Computed properties of SrSn2Se3 (Immm)

The starting structure is a calculated one from the Alexandria database (agm005644492).

Structure relaxed by HSE06 in the program VASP. Also run on that structure: mBJ (VASP). Relaxed separately: r2SCAN (VASP) and the machine-learned potential PET-OMAD-S.

Computing times, on virtual CPUs of a shared Intel Xeon server
Method | k-points | One run
HSE06 (VASP) | 4×4×4 | 6.4 min on 16 CPUs
r2SCAN (VASP) | 6×6×6 | 3.6 min on 1 CPU
mBJ (VASP) | 6×6×6 | 3.2 min on 1 CPU
HLE17 (VASP) | 6×6×6 | 5.2 min on 1 CPU
HSE03 (VASP) | 3×3×3 | 83 s on 6 CPUs
PET-OMAD-S | n/a | under 1 s on 1 CPU
One run is the wall time to compute the 6-atom cell from scratch, at fixed geometry with those k-points, plus any analysis of its bands, orbitals and charges, which differs between methods. Semilocal runs correct the energies, forces and stresses of HSE06 (VASP) for a coarse k-mesh, and a single run's time leaves them out.

The HSE06 k-mesh is coarse, which can put its gap about 0.05 eV off.

Property | HSE06 | r2SCAN | PET-OMAD-S | mBJ
Band gap (eV) | 1.00 | 0.78 | n/a | 0.97
Formation energy (eV/atom) | −0.997 | −1.039 | −0.969 | n/a
Volume per atom (Å³) | 28.65 | 28.76 | 27.76 | n/a
Bulk modulus (GPa) | n/a | n/a | 47 | n/a
Harmonic-mean electron mass (m_e) | n/a | 0.166 | n/a | 0.198
Harmonic-mean hole mass (m_e) | n/a | 0.15 | n/a | 0.18

In HSE06 the gap is indirect; the conduction edge is mainly Sn p. HLE17 in the program VASP disagrees on the band gap, giving 1.31 eV. PBEsol in the program GPAW disagrees on the band gap, giving 0.47 eV.

At 0 K, PBEsol in the program VASP finds no imaginary vibration at the zone centre, though PET-OMAD-S finds it unstable, with imaginary vibration at the zone centre (down to 28i cm⁻¹).

The crystal is orthorhombic (Immm). Its primitive cell in POSCAR format:
SrSn2Se3
1.0
0 -4.3281 0
6.1014 0 0
-3.0507 2.1641 6.5093
Se Sr Sn
3 1 2
Direct
0 0.5 0
0.3284 0.8284 0.6569
0.6716 0.1716 0.3431
0 0 0
0.6658 0.6658 0.3317
0.3342 0.3342 0.6683

Sr has 6 Se at 3.05 to 3.11 Å; Sn has 6 Se at 3.03 to 3.06 Å.